Relaxed structures: Ti3Te4

Biaxial strain was applied to Ti3Te4 in the (0001) plane. Positive strain is tensile. The atoms and the rest of the lattice relaxed, so that the only stress is the imposed one.

Ti3Te4 (R-3), relaxed in r2SCAN:
{"group": "R-3", "cell": {"a": 10.771, "c": 12.031}, "sites": [["Te", "6c", 0, 0, 0.2371], ["Te", "18f", 0.0149, 0.6313, 0.2625], ["Ti", "18f", 0.0264, 0.8389, 0.4015]]}

Ti3Te4 (R-3), relaxed in r2SCAN+D3(BJ)-ATM:
{"group": "R-3", "cell": {"a": 10.669, "c": 11.92}, "sites": [["Te", "6c", 0, 0, 0.2337], ["Te", "18f", 0.0117, 0.6288, 0.2622], ["Ti", "18f", 0.0276, 0.8397, 0.4006]]}

Ti3Te4 (R-3), relaxed in HISS+SOC:
{"group": "R-3", "cell": {"a": 10.61, "c": 11.999}, "sites": [["Te", "6c", 0, 0, 0.24], ["Te", "18f", 0.0082, 0.624, 0.2602], ["Ti", "18f", 0.0331, 0.8378, 0.4005]]}

Ti3Te4 (R-3), -2% biaxial strain in the (0001) plane, relaxed in r2SCAN:
{"group": "R-3", "cell": {"a": 10.555, "c": 12.314}, "sites": [["Te", "6c", 0, 0, 0.2427], ["Te", "18f", 0.0086, 0.6306, 0.2593], ["Ti", "18f", 0.0271, 0.837, 0.4034]]}

Ti3Te4 (R-3), -2% biaxial strain in the (0001) plane, relaxed in PBEsol:
{"group": "R-3", "cell": {"a": 10.235, "c": 12.296}, "sites": [["Te", "6c", 0, 0, 0.2402], ["Te", "18f", 0.0004, 0.6291, 0.2565], ["Ti", "18f", 0.0288, 0.8382, 0.4039]]}

Ti3Te4 (R-3), -2% biaxial strain in the (0001) plane, relaxed in r2SCAN+D3(BJ)-ATM:
{"group": "R-3", "cell": {"a": 10.462, "c": 12.213}, "sites": [["Te", "6c", 0, 0, 0.2399], ["Te", "18f", 0.0054, 0.6284, 0.259], ["Ti", "18f", 0.0283, 0.8377, 0.4029]]}

Ti3Te4 (R-3), -2% biaxial strain in the (0001) plane, relaxed in HSE06:
{"group": "R-3", "cell": {"a": 10.44, "c": 12.28}, "sites": [["Te", "6c", 0, 0, 0.2465], ["Te", "18f", 0.0025, 0.6241, 0.2585], ["Ti", "18f", 0.0328, 0.8358, 0.4039]]}

Ti3Te4 (R-3), -2% biaxial strain in the (0001) plane, relaxed in HISS+SOC:
{"group": "R-3", "cell": {"a": 10.395, "c": 12.296}, "sites": [["Te", "6c", 0, 0, 0.2464], ["Te", "18f", 0.0019, 0.6227, 0.2576], ["Ti", "18f", 0.034, 0.8352, 0.4023]]}

Ti3Te4 (R-3), -1% biaxial strain in the (0001) plane, relaxed in r2SCAN:
{"group": "R-3", "cell": {"a": 10.663, "c": 12.172}, "sites": [["Te", "6c", 0, 0, 0.2399], ["Te", "18f", 0.0117, 0.631, 0.2608], ["Ti", "18f", 0.0267, 0.8379, 0.4025]]}

Ti3Te4 (R-3), -1% biaxial strain in the (0001) plane, relaxed in PBEsol:
{"group": "R-3", "cell": {"a": 10.339, "c": 12.161}, "sites": [["Te", "6c", 0, 0, 0.2379], ["Te", "18f", 0.0036, 0.6291, 0.2582], ["Ti", "18f", 0.0286, 0.8392, 0.4032]]}

Ti3Te4 (R-3), -1% biaxial strain in the (0001) plane, relaxed in r2SCAN+D3(BJ)-ATM:
{"group": "R-3", "cell": {"a": 10.568, "c": 12.065}, "sites": [["Te", "6c", 0, 0, 0.2368], ["Te", "18f", 0.0087, 0.6287, 0.2605], ["Ti", "18f", 0.0279, 0.8388, 0.4018]]}

Ti3Te4 (R-3), -1% biaxial strain in the (0001) plane, relaxed in HSE06:
{"group": "R-3", "cell": {"a": 10.547, "c": 12.191}, "sites": [["Te", "6c", 0, 0, 0.2449], ["Te", "18f", 0.0058, 0.6251, 0.2603], ["Ti", "18f", 0.0319, 0.8366, 0.4041]]}

Ti3Te4 (R-3), -1% biaxial strain in the (0001) plane, relaxed in HISS+SOC:
{"group": "R-3", "cell": {"a": 10.501, "c": 12.144}, "sites": [["Te", "6c", 0, 0, 0.2432], ["Te", "18f", 0.005, 0.6234, 0.2589], ["Ti", "18f", 0.0336, 0.8366, 0.4015]]}

Ti3Te4 (R-3), +1% biaxial strain in the (0001) plane, relaxed in r2SCAN:
{"group": "R-3", "cell": {"a": 10.878, "c": 11.893}, "sites": [["Te", "6c", 0, 0, 0.2343], ["Te", "18f", 0.0181, 0.6317, 0.2642], ["Ti", "18f", 0.0259, 0.8396, 0.4004]]}

Ti3Te4 (R-3), +1% biaxial strain in the (0001) plane, relaxed in PBEsol:
{"group": "R-3", "cell": {"a": 10.548, "c": 11.85}, "sites": [["Te", "6c", 0, 0, 0.2319], ["Te", "18f", 0.0101, 0.6285, 0.262], ["Ti", "18f", 0.0282, 0.8411, 0.4007]]}

Ti3Te4 (R-3), +1% biaxial strain in the (0001) plane, relaxed in r2SCAN+D3(BJ)-ATM:
{"group": "R-3", "cell": {"a": 10.782, "c": 11.763}, "sites": [["Te", "6c", 0, 0, 0.2302], ["Te", "18f", 0.0151, 0.629, 0.2642], ["Ti", "18f", 0.0272, 0.8405, 0.3993]]}

Ti3Te4 (R-3), +1% biaxial strain in the (0001) plane, relaxed in HSE06:
{"group": "R-3", "cell": {"a": 10.76, "c": 11.848}, "sites": [["Te", "6c", 0, 0, 0.237], ["Te", "18f", 0.0121, 0.6256, 0.2628], ["Ti", "18f", 0.0317, 0.8394, 0.4007]]}

Ti3Te4 (R-3), +1% biaxial strain in the (0001) plane, relaxed in HISS+SOC:
{"group": "R-3", "cell": {"a": 10.713, "c": 11.864}, "sites": [["Te", "6c", 0, 0, 0.237], ["Te", "18f", 0.0113, 0.6247, 0.2616], ["Ti", "18f", 0.0327, 0.8389, 0.3996]]}

Ti3Te4 (R-3), +2% biaxial strain in the (0001) plane, relaxed in r2SCAN:
{"group": "R-3", "cell": {"a": 10.986, "c": 11.753}, "sites": [["Te", "6c", 0, 0, 0.2313], ["Te", "18f", 0.0213, 0.6321, 0.2661], ["Ti", "18f", 0.0254, 0.8403, 0.3993]]}

Ti3Te4 (R-3), +2% biaxial strain in the (0001) plane, relaxed in PBEsol:
{"group": "R-3", "cell": {"a": 10.652, "c": 11.688}, "sites": [["Te", "6c", 0, 0, 0.2282], ["Te", "18f", 0.0135, 0.6283, 0.2641], ["Ti", "18f", 0.0278, 0.8419, 0.3991]]}

Ti3Te4 (R-3), +2% biaxial strain in the (0001) plane, relaxed in r2SCAN+D3(BJ)-ATM:
{"group": "R-3", "cell": {"a": 10.889, "c": 11.608}, "sites": [["Te", "6c", 0, 0, 0.2268], ["Te", "18f", 0.0183, 0.6291, 0.2663], ["Ti", "18f", 0.0268, 0.8412, 0.3981]]}

Ti3Te4 (R-3), +2% biaxial strain in the (0001) plane, relaxed in HSE06:
{"group": "R-3", "cell": {"a": 10.866, "c": 11.728}, "sites": [["Te", "6c", 0, 0, 0.2348], ["Te", "18f", 0.0152, 0.6262, 0.2645], ["Ti", "18f", 0.0312, 0.84, 0.4001]]}

Ti3Te4 (R-3), +2% biaxial strain in the (0001) plane, relaxed in HISS+SOC:
{"group": "R-3", "cell": {"a": 10.82, "c": 11.729}, "sites": [["Te", "6c", 0, 0, 0.234], ["Te", "18f", 0.0145, 0.6253, 0.2632], ["Ti", "18f", 0.0321, 0.8398, 0.3986]]}

Ti3Te4 (R-3), +2% biaxial strain in the (0001) plane, other dimensions held, relaxed in r2SCAN:
{"group": "R-3", "cell": {"a": 10.986, "c": 12.032}, "sites": [["Te", "6c", 0, 0, 0.2385], ["Te", "18f", 0.0213, 0.6346, 0.2643], ["Ti", "18f", 0.0245, 0.8387, 0.4016]]}

Ti3Te4 (R-3), +2% biaxial strain in the (0001) plane, other dimensions held, relaxed in PBEsol:
{"group": "R-3", "cell": {"a": 10.652, "c": 12.006}, "sites": [["Te", "6c", 0, 0, 0.2365], ["Te", "18f", 0.0138, 0.6316, 0.2623], ["Ti", "18f", 0.0265, 0.8397, 0.4018]]}

Ti3Te4 (R-3), +2% biaxial strain in the (0001) plane, other dimensions held, relaxed in r2SCAN+D3(BJ)-ATM:
{"group": "R-3", "cell": {"a": 10.889, "c": 11.909}, "sites": [["Te", "6c", 0, 0, 0.2347], ["Te", "18f", 0.0183, 0.6319, 0.2643], ["Ti", "18f", 0.0258, 0.8394, 0.4005]]}

Ti3Te4 (R-3), +2% biaxial strain in the (0001) plane, other dimensions held, relaxed in HISS+SOC:
{"group": "R-3", "cell": {"a": 10.82, "c": 12.003}, "sites": [["Te", "6c", 0, 0, 0.2415], ["Te", "18f", 0.0145, 0.6273, 0.2618], ["Ti", "18f", 0.0311, 0.8379, 0.401]]}
